Relaxed structures from a DFT study of interstitial Ti in Ta3N5 (Cmcm)

They can include metastable forms and reference structures, such as a clean host or a free molecule. Learned potentials proposed many of the starting structures, and made any amorphous part.

A periodic cell (N50Ta30Ti, charge +2), relaxed in DD-RSH-CAM:
81
Lattice="0 -10.2616 0 0 0 10.2984 -9.6807 -5.1308 0" pbc="T T T"
Ta -5.771 -6.546 0.533
Ta -0.043 -1.417 0.549
Ta -7.741 -11.613 0.601
Ta -3.89 -11.64 0.624
Ta -1.923 -6.519 0.624
N -9.673 -12.281 0.756
N -5.826 -12.255 0.754
N -3.857 -7.11 0.766
N -7.741 -7.002 0.826
N -1.959 -1.967 0.771
N -7.739 -9.762 1.176
N -3.892 -9.782 1.209
N -6.063 -4.684 1.242
N -1.932 -4.657 1.206
N -9.367 -14.959 1.256
Ta -9.619 -13.366 2.565
Ta -5.899 -13.36 2.567
N -7.759 -12.541 2.567
Ta -7.779 -8.263 2.57
Ta -3.884 -8.234 2.564
N -1.919 -7.599 2.565
N -5.837 -7.475 2.568
Ti -7.672 -5.558 2.575
Ta -1.971 -3.121 2.566
N -3.908 -2.492 2.567
N -0.008 -2.408 2.571
N -9.372 -14.961 3.88
N -3.889 -9.782 3.924
N -6.055 -4.686 3.891
N -1.924 -4.657 3.932
N -7.747 -9.768 3.959
N -7.74 -6.998 4.311
N -9.673 -12.284 4.376
N -5.827 -12.258 4.381
N -3.855 -7.11 4.365
N -1.962 -1.968 4.363
Ta -7.744 -11.619 4.539
Ta -3.892 -11.639 4.514
Ta -1.924 -6.519 4.512
Ta -5.767 -6.543 4.604
Ta -0.049 -1.418 4.587
Ta -9.652 -14.017 5.764
Ta -7.741 -8.896 5.758
Ta -3.845 -8.916 5.761
Ta -5.818 -3.753 5.764
Ta -1.954 -3.788 5.762
N -7.737 -13.382 5.925
N -9.674 -8.256 5.887
N -5.801 -8.261 5.9
N -1.914 -8.303 5.891
N -3.879 -3.173 5.891
N -3.882 -10.76 6.357
N -7.746 -10.71 6.387
N -5.728 -5.595 6.377
N -1.917 -5.63 6.359
N -0.089 -0.471 6.362
N -9.666 -13.011 7.719
N -5.802 -12.988 7.714
Ta -7.724 -12.27 7.714
Ta -3.854 -12.284 7.719
N -7.742 -7.773 7.718
N -3.851 -7.847 7.717
Ta -1.923 -7.155 7.715
Ta -5.782 -7.138 7.718
N -1.935 -2.722 7.717
Ta 0 -2.002 7.717
N -3.876 -10.759 9.075
N -7.752 -10.714 9.05
N -5.731 -5.596 9.056
N -1.915 -5.631 9.07
N -0.089 -0.471 9.072
N -7.735 -13.378 9.507
N -9.677 -8.255 9.546
N -5.804 -8.26 9.534
N -1.915 -8.304 9.546
N -3.881 -3.172 9.544
Ta -9.655 -14.013 9.662
Ta -7.744 -8.9 9.667
Ta -3.847 -8.913 9.667
Ta -5.823 -3.755 9.673
Ta -1.957 -3.788 9.669
